Relaxed structures: Mg2SiGeO6

In Mg2SiGeO6, every Si atom was replaced by Zr, Sn or Hf. Each began in the structure of Mg2SiGeO6, and the atoms and the lattice relaxed within its symmetry.

Mg2SiGeO6 (R3), relaxed in AM05 (SIESTA):
{"group": "R3", "cell": {"a": 4.979, "c": 13.098}, "sites": [["Ge", "3a", 0, 0, 0.8953], ["Mg", "3a", 0, 0, 0.3906], ["Mg", "3a", 0, 0, 0.6077], ["O", "9b", 0.0087, 0.32, 0.166], ["O", "9b", 0.0606, 0.6751, 0.6709], ["Si", "3a", 0, 0, 0.0958]]}

Mg2ZrGeO6 (R3), relaxed in PBE (VASP):
{"group": "R3", "cell": {"a": 5.203, "c": 13.887}, "sites": [["Ge", "3a", 0, 0, 0.9045], ["Mg", "3a", 0, 0, 0.3892], ["Mg", "3a", 0, 0, 0.6057], ["O", "9b", 0.0009, 0.3678, 0.1674], ["O", "9b", 0.007, 0.7158, 0.9957], ["Zr", "3a", 0, 0, 0.1114]]}

Mg2ZrGeO6 (R3), relaxed in AM05 (SIESTA):
{"group": "R3", "cell": {"a": 5.204, "c": 13.753}, "sites": [["Ge", "3a", 0, 0, 0.0962], ["Mg", "3a", 0, 0, 0.393], ["Mg", "3a", 0, 0, 0.6114], ["O", "9b", 0.0356, 0.3358, 0.1667], ["O", "9b", 0.0506, 0.6732, 0.6706], ["Zr", "3a", 0, 0, 0.8876]]}

Mg2SnGeO6 (R3), relaxed in AM05 (SIESTA):
{"group": "R3", "cell": {"a": 5.19, "c": 13.825}, "sites": [["Ge", "3a", 0, 0, 0.9032], ["Mg", "3a", 0, 0, 0.3899], ["Mg", "3a", 0, 0, 0.6075], ["O", "9b", 0.0065, 0.3703, 0.1679], ["O", "9b", 0.0078, 0.7159, 0.9957], ["Sn", "3a", 0, 0, 0.1084]]}

Mg2HfGeO6 (R3), relaxed in PBE (VASP):
{"group": "R3", "cell": {"a": 5.187, "c": 13.882}, "sites": [["Ge", "3a", 0, 0, 0.9036], ["Hf", "3a", 0, 0, 0.1087], ["Mg", "3a", 0, 0, 0.3891], ["Mg", "3a", 0, 0, 0.6053], ["O", "9b", 0.0007, 0.363, 0.1679], ["O", "9b", 0.0052, 0.7151, 0.9965]]}

Mg2HfGeO6 (R3), relaxed in AM05 (SIESTA):
{"group": "R3", "cell": {"a": 5.186, "c": 13.76}, "sites": [["Ge", "3a", 0, 0, 0.0968], ["Hf", "3a", 0, 0, 0.8902], ["Mg", "3a", 0, 0, 0.3937], ["Mg", "3a", 0, 0, 0.6117], ["O", "9b", 0.0305, 0.3358, 0.1661], ["O", "9b", 0.0498, 0.6711, 0.6698]]}
